Relaxed structures: ZrN

A uniaxial stress strained ZrN along [001]. Positive strain is tensile. The atoms and the rest of the lattice relaxed, so that the only stress is the imposed one.

ZrN (Fm-3m), relaxed in r2SCAN-L (VASP):
{"group": "Fm-3m", "cell": {"a": 4.592}, "sites": [["N", "4b", 0, 0, 0.5], ["Zr", "4a", 0, 0, 0]]}

ZrN (Fm-3m), -2.4% uniaxial strain along [001], relaxed in r2SCAN (our DFT code):
{"group": "I4/mmm", "cell": {"a": 3.257, "c": 4.476}, "sites": [["N", "2b", 0, 0, 0.5], ["Zr", "2a", 0, 0, 0]]}

ZrN (Fm-3m), -2.4% uniaxial strain along [001], relaxed in PBEsol (our DFT code):
{"group": "I4/mmm", "cell": {"a": 3.231, "c": 4.443}, "sites": [["N", "2b", 0, 0, 0.5], ["Zr", "2a", 0, 0, 0]]}

ZrN (Fm-3m), -2.4% uniaxial strain along [001], relaxed in revTPSS (VASP):
{"group": "I4/mmm", "cell": {"a": 3.252, "c": 4.472}, "sites": [["N", "2b", 0, 0, 0.5], ["Zr", "2a", 0, 0, 0]]}

ZrN (Fm-3m), -2.4% uniaxial strain along [001], relaxed in HSE06 (our DFT code):
{"group": "I4/mmm", "cell": {"a": 3.238, "c": 4.452}, "sites": [["N", "2b", 0, 0, 0.5], ["Zr", "2a", 0, 0, 0]]}

ZrN (Fm-3m), -2.4% uniaxial strain along [001], relaxed in HSEsol (our DFT code):
{"group": "I4/mmm", "cell": {"a": 3.22, "c": 4.427}, "sites": [["N", "2b", 0, 0, 0.5], ["Zr", "2a", 0, 0, 0]]}

ZrN (Fm-3m), -2.4% uniaxial strain along [001], relaxed in LDA (CP2K):
{"group": "I4/mmm", "cell": {"a": 3.21, "c": 4.413}, "sites": [["N", "2b", 0, 0, 0.5], ["Zr", "2a", 0, 0, 0]]}

ZrN (Fm-3m), -1.2% uniaxial strain along [001], relaxed in r2SCAN (our DFT code):
{"group": "I4/mmm", "cell": {"a": 3.25, "c": 4.531}, "sites": [["N", "2b", 0, 0, 0.5], ["Zr", "2a", 0, 0, 0]]}

ZrN (Fm-3m), -1.2% uniaxial strain along [001], relaxed in PBEsol (our DFT code):
{"group": "I4/mmm", "cell": {"a": 3.225, "c": 4.498}, "sites": [["N", "2b", 0, 0, 0.5], ["Zr", "2a", 0, 0, 0]]}

ZrN (Fm-3m), -1.2% uniaxial strain along [001], relaxed in revTPSS (VASP):
{"group": "I4/mmm", "cell": {"a": 3.246, "c": 4.527}, "sites": [["N", "2b", 0, 0, 0.5], ["Zr", "2a", 0, 0, 0]]}

ZrN (Fm-3m), -1.2% uniaxial strain along [001], relaxed in HSE06 (our DFT code):
{"group": "I4/mmm", "cell": {"a": 3.231, "c": 4.507}, "sites": [["N", "2b", 0, 0, 0.5], ["Zr", "2a", 0, 0, 0]]}

ZrN (Fm-3m), -1.2% uniaxial strain along [001], relaxed in HSEsol (our DFT code):
{"group": "I4/mmm", "cell": {"a": 3.213, "c": 4.481}, "sites": [["N", "2b", 0, 0, 0.5], ["Zr", "2a", 0, 0, 0]]}

ZrN (Fm-3m), -1.2% uniaxial strain along [001], relaxed in LDA (CP2K):
{"group": "I4/mmm", "cell": {"a": 3.203, "c": 4.467}, "sites": [["N", "2b", 0, 0, 0.5], ["Zr", "2a", 0, 0, 0]]}

ZrN (Fm-3m), +1.2% uniaxial strain along [001], relaxed in r2SCAN (our DFT code):
{"group": "I4/mmm", "cell": {"a": 3.236, "c": 4.641}, "sites": [["N", "2b", 0, 0, 0.5], ["Zr", "2a", 0, 0, 0]]}

ZrN (Fm-3m), +1.2% uniaxial strain along [001], relaxed in PBEsol (our DFT code):
{"group": "I4/mmm", "cell": {"a": 3.213, "c": 4.607}, "sites": [["N", "2b", 0, 0, 0.5], ["Zr", "2a", 0, 0, 0]]}

ZrN (Fm-3m), +1.2% uniaxial strain along [001], relaxed in revTPSS (VASP):
{"group": "I4/mmm", "cell": {"a": 3.234, "c": 4.637}, "sites": [["N", "2b", 0, 0, 0.5], ["Zr", "2a", 0, 0, 0]]}

ZrN (Fm-3m), +1.2% uniaxial strain along [001], relaxed in HSE06 (our DFT code):
{"group": "I4/mmm", "cell": {"a": 3.22, "c": 4.616}, "sites": [["N", "2b", 0, 0, 0.5], ["Zr", "2a", 0, 0, 0]]}

ZrN (Fm-3m), +1.2% uniaxial strain along [001], relaxed in HSEsol (our DFT code):
{"group": "I4/mmm", "cell": {"a": 3.202, "c": 4.59}, "sites": [["N", "2b", 0, 0, 0.5], ["Zr", "2a", 0, 0, 0]]}

ZrN (Fm-3m), +1.2% uniaxial strain along [001], relaxed in LDA (CP2K):
{"group": "I4/mmm", "cell": {"a": 3.191, "c": 4.576}, "sites": [["N", "2b", 0, 0, 0.5], ["Zr", "2a", 0, 0, 0]]}

ZrN (Fm-3m), +2.4% uniaxial strain along [001], relaxed in r2SCAN (our DFT code):
{"group": "I4/mmm", "cell": {"a": 3.23, "c": 4.696}, "sites": [["N", "2b", 0, 0, 0.5], ["Zr", "2a", 0, 0, 0]]}

ZrN (Fm-3m), +2.4% uniaxial strain along [001], relaxed in PBEsol (our DFT code):
{"group": "I4/mmm", "cell": {"a": 3.207, "c": 4.661}, "sites": [["N", "2b", 0, 0, 0.5], ["Zr", "2a", 0, 0, 0]]}

ZrN (Fm-3m), +2.4% uniaxial strain along [001], relaxed in LDA (VASP):
{"group": "I4/mmm", "cell": {"a": 3.192, "c": 4.639}, "sites": [["N", "2b", 0, 0, 0.5], ["Zr", "2a", 0, 0, 0]]}

ZrN (Fm-3m), +2.4% uniaxial strain along [001], relaxed in r2SCAN-L (VASP):
{"group": "I4/mmm", "cell": {"a": 3.233, "c": 4.702}, "sites": [["N", "2b", 0, 0, 0.5], ["Zr", "2a", 0, 0, 0]]}

ZrN (Fm-3m), +2.4% uniaxial strain along [001], relaxed in revTPSS (VASP):
{"group": "I4/mmm", "cell": {"a": 3.229, "c": 4.692}, "sites": [["N", "2b", 0, 0, 0.5], ["Zr", "2a", 0, 0, 0]]}

ZrN (Fm-3m), +2.4% uniaxial strain along [001], relaxed in HSE06 (our DFT code):
{"group": "I4/mmm", "cell": {"a": 3.213, "c": 4.671}, "sites": [["N", "2b", 0, 0, 0.5], ["Zr", "2a", 0, 0, 0]]}

ZrN (Fm-3m), +2.4% uniaxial strain along [001], relaxed in HSEsol (our DFT code):
{"group": "I4/mmm", "cell": {"a": 3.196, "c": 4.645}, "sites": [["N", "2b", 0, 0, 0.5], ["Zr", "2a", 0, 0, 0]]}

ZrN (Fm-3m), +2.4% uniaxial strain along [001], other dimensions held, relaxed in r2SCAN (our DFT code):
{"group": "I4/mmm", "cell": {"a": 3.243, "c": 4.696}, "sites": [["N", "2b", 0, 0, 0.5], ["Zr", "2a", 0, 0, 0]]}

ZrN (Fm-3m), +2.4% uniaxial strain along [001], other dimensions held, relaxed in PBEsol (our DFT code):
{"group": "I4/mmm", "cell": {"a": 3.219, "c": 4.661}, "sites": [["N", "2b", 0, 0, 0.5], ["Zr", "2a", 0, 0, 0]]}

ZrN (Fm-3m), +2.4% uniaxial strain along [001], other dimensions held, relaxed in revTPSS (VASP):
{"group": "I4/mmm", "cell": {"a": 3.24, "c": 4.692}, "sites": [["N", "2b", 0, 0, 0.5], ["Zr", "2a", 0, 0, 0]]}

ZrN (Fm-3m), +2.4% uniaxial strain along [001], other dimensions held, relaxed in HSE06 (our DFT code):
{"group": "I4/mmm", "cell": {"a": 3.225, "c": 4.671}, "sites": [["N", "2b", 0, 0, 0.5], ["Zr", "2a", 0, 0, 0]]}

ZrN (Fm-3m), +2.4% uniaxial strain along [001], other dimensions held, relaxed in HSEsol (our DFT code):
{"group": "I4/mmm", "cell": {"a": 3.207, "c": 4.645}, "sites": [["N", "2b", 0, 0, 0.5], ["Zr", "2a", 0, 0, 0]]}

ZrN (Fm-3m), +2.4% uniaxial strain along [001], other dimensions held, relaxed in LDA (CP2K):
{"group": "I4/mmm", "cell": {"a": 3.197, "c": 4.63}, "sites": [["N", "2b", 0, 0, 0.5], ["Zr", "2a", 0, 0, 0]]}
